Relaxed structures: CoMn2SnO6

In CoMn2SnO6, every Co atom was replaced by Fe, Ni or Cd. Each began in the structure of CoMn2SnO6, and the atoms and the lattice relaxed within its symmetry.

CoMn2SnO6 (R3), spin-polarized, relaxed in BLYP (SIESTA):
{"group": "R3", "cell": {"a": 5.262, "c": 14.026}, "sites": [["Co", "3a", 0, 0, 0.6529], ["Mn", "3a", 0, 0, 0.147], ["Mn", "3a", 0, 0, 0.861], ["O", "9b", 0.0116, 0.3686, 0.9149], ["O", "9b", 0.0207, 0.7185, 0.7463], ["Sn", "3a", 0, 0, 0.3554]]}

FeMn2SnO6 (R3), spin-polarized, not the ground state, unstable to distortion according to a learned potential, relaxed in BLYP (SIESTA):
{"group": "R3", "cell": {"a": 5.337, "c": 14.023}, "sites": [["Fe", "3a", 0, 0, 0.3567], ["Mn", "3a", 0, 0, 0.1386], ["Mn", "3a", 0, 0, 0.8468], ["O", "9b", 0.0439, 0.7052, 0.9181], ["O", "9b", 0.0559, 0.3653, 0.4221], ["Sn", "3a", 0, 0, 0.6374]]}

NiMn2SnO6 (R3), spin-polarized, not the ground state, relaxed in BLYP (SIESTA):
{"group": "R3", "cell": {"a": 5.278, "c": 14.052}, "sites": [["Mn", "3a", 0, 0, 0.1426], ["Mn", "3a", 0, 0, 0.8465], ["Ni", "3a", 0, 0, 0.3547], ["O", "9b", 0.0405, 0.6987, 0.9165], ["O", "9b", 0.0483, 0.3688, 0.4222], ["Sn", "3a", 0, 0, 0.6402]]}

CdMn2SnO6 (R3), spin-polarized, relaxed in BLYP (SIESTA):
{"group": "R3", "cell": {"a": 5.438, "c": 14.508}, "sites": [["Cd", "3a", 0, 0, 0.3729], ["Mn", "3a", 0, 0, 0.1515], ["Mn", "3a", 0, 0, 0.8457], ["O", "9b", 0.0212, 0.6815, 0.9086], ["O", "9b", 0.0344, 0.4081, 0.4215], ["Sn", "3a", 0, 0, 0.6394]]}

CdMn2SnO6 (R3), held on the lattice of CoMn2SnO6, spin-polarized, relaxed in PBE (GPAW):
{"group": "R3", "cell": {"a": 5.183, "c": 13.917}, "sites": [["Cd", "3a", 0, 0, 0.3783], ["Mn", "3a", 0, 0, 0.1543], ["Mn", "3a", 0, 0, 0.8538], ["O", "9b", 0.0095, 0.6999, 0.2408], ["O", "9b", 0.014, 0.4077, 0.4158], ["Sn", "3a", 0, 0, 0.6439]]}

CdMn2SnO6 (R3), held on the lattice of CoMn2SnO6, spin-polarized, relaxed in BLYP (SIESTA):
{"group": "R3", "cell": {"a": 5.263, "c": 14.024}, "sites": [["Cd", "3a", 0, 0, 0.3764], ["Mn", "3a", 0, 0, 0.1527], ["Mn", "3a", 0, 0, 0.8494], ["O", "9b", 0.0217, 0.4076, 0.4188], ["O", "9b", 0.0284, 0.6746, 0.9085], ["Sn", "3a", 0, 0, 0.6398]]}
